Relaxed structures: Au5CuBi4

The outermost plane of Bi on both faces of a (110) film of Au5CuBi4 was replaced by P, As or Sb. The film has 20 atoms in its cell. They relaxed, at the in-plane lattice that an earlier step gave it.

A (110) film of Au5CuBi4, about 12 Å thick, relaxed in PBEsol:
20
Lattice="6.7636 -0.0001 0 -2.6182 5.3444 0 0 0 23.4452" pbc="T T F"
Bi -0.44 4.673 6.385
Au -0.017 1.939 6.826
Bi 2.657 2.822 7.464
Au 4.394 0.471 7.675
Au -2.397 5.039 8.381
Cu 5.379 2.696 8.818
Au 1.059 2.048 9.711
Bi 0.005 4.798 10.212
Au 5.325 0.719 10.5
Bi 3.581 3.253 10.821
Bi 0.689 1.836 12.624
Au -0.995 4.25 12.945
Bi 4.278 0.265 13.233
Au 3.187 3.091 13.734
Cu 0.027 0.074 14.627
Au 5.56 2.31 15.065
Au -0.229 4.833 15.77
Bi 1.596 2.302 15.981
Au 3.933 3.874 16.619
Bi 4.65 0.54 17.06

A (110) film of Au5CuBi4, about 12 Å thick, with P for the outermost Bi, relaxed in PBEsol:
20
Lattice="6.7636 -0.0001 0 -2.6182 5.3444 0 0 0 23.6728" pbc="T T F"
Au 0.026 2.31 7.078
P 0.004 4.668 7.218
Bi 2.878 2.843 7.621
Au 4.623 0.522 7.701
Au -2.164 5.146 8.064
Cu 5.355 2.784 9.07
Au 1.108 2.011 9.821
Bi 0.086 4.835 10.219
Au 5.426 0.691 10.557
Bi 3.562 3.315 10.935
Bi 0.652 1.89 12.738
Au -1.035 4.153 13.115
Bi 4.199 0.223 13.454
Au 3.187 3.029 13.852
Cu -0.027 0.147 14.603
Au 5.333 2.191 15.608
Au -0.409 4.684 15.971
Bi 1.444 2.14 16.052
P 4.382 0.186 16.455
Au 3.613 4.068 16.595

A (110) film of Au5CuBi4, about 12 Å thick, with As for the outermost Bi, relaxed in PBEsol:
20
Lattice="6.7636 -0.0001 0 -2.6182 5.3444 0 0 0 23.6728" pbc="T T F"
As -0.207 4.655 6.891
Au -0.039 2.172 7.051
Bi 2.756 2.82 7.617
Au 4.473 0.457 7.787
Au -2.285 5.09 8.262
Cu 5.321 2.726 9.044
Au 1.065 2.017 9.817
Bi 0.026 4.808 10.266
Au 5.381 0.673 10.591
Bi 3.543 3.281 10.944
Bi 0.69 1.884 12.729
Au -0.994 4.177 13.082
Bi 4.258 0.254 13.407
Au 3.208 3.067 13.856
Cu 0.039 0.138 14.628
Au 5.451 2.253 15.411
Au -0.266 4.762 15.886
Bi 1.537 2.223 16.056
Au 3.762 4.034 16.622
As 4.521 0.345 16.782

A (110) film of Au5CuBi4, about 12 Å thick, with Sb for the outermost Bi, relaxed in PBEsol:
20
Lattice="6.7636 -0.0001 0 -2.6182 5.3444 0 0 0 23.6728" pbc="T T F"
Sb -0.381 4.656 6.608
Au -0.038 2.024 6.956
Bi 2.683 2.819 7.614
Au 4.395 0.445 7.783
Au -2.362 5.066 8.405
Cu 5.352 2.702 8.956
Au 1.046 2.035 9.83
Bi -0.013 4.788 10.342
Au 5.336 0.689 10.581
Bi 3.569 3.256 10.925
Bi 0.694 1.848 12.748
Au -0.979 4.223 13.092
Bi 4.297 0.273 13.331
Au 3.205 3.093 13.843
Cu 0.039 0.099 14.717
Au 5.517 2.299 15.268
Au -0.209 4.816 15.89
Bi 1.583 2.28 16.059
Au 3.879 3.942 16.717
Sb 4.627 0.482 17.065
